Relaxed structures: GaAl2

In GaAl2, every Al atom was replaced by Si or In. Each began in the structure of GaAl2, and the atoms and the lattice relaxed within its symmetry.

GaAl2 (P-3m1), relaxed in PBEsol (VASP):
{"group": "P-3m1", "cell": {"a": 2.858, "c": 7.002}, "sites": [["Al", "2d", "1/3", "2/3", 0.3347], ["Ga", "1a", 0, 0, 0]]}

GaSi2 (P-3m1), unstable to distortion according to a learned potential, relaxed in PBEsol (VASP):
{"group": "P-3m1", "cell": {"a": 2.726, "c": 7.23}, "sites": [["Ga", "1a", 0, 0, 0], ["Si", "2d", "1/3", "2/3", 0.3462]]}

GaIn2 (P-3m1), relaxed in PBEsol (VASP):
{"group": "P-3m1", "cell": {"a": 3.192, "c": 7.894}, "sites": [["Ga", "1a", 0, 0, 0], ["In", "2d", "1/3", "2/3", 0.3203]]}

GaSi2 (P-3m1), held on the lattice of GaAl2, relaxed in PBEsol (VASP):
{"group": "P-3m1", "cell": {"a": 2.858, "c": 7.002}, "sites": [["Ga", "1a", 0, 0, 0], ["Si", "2d", "1/3", "2/3", 0.3564]]}
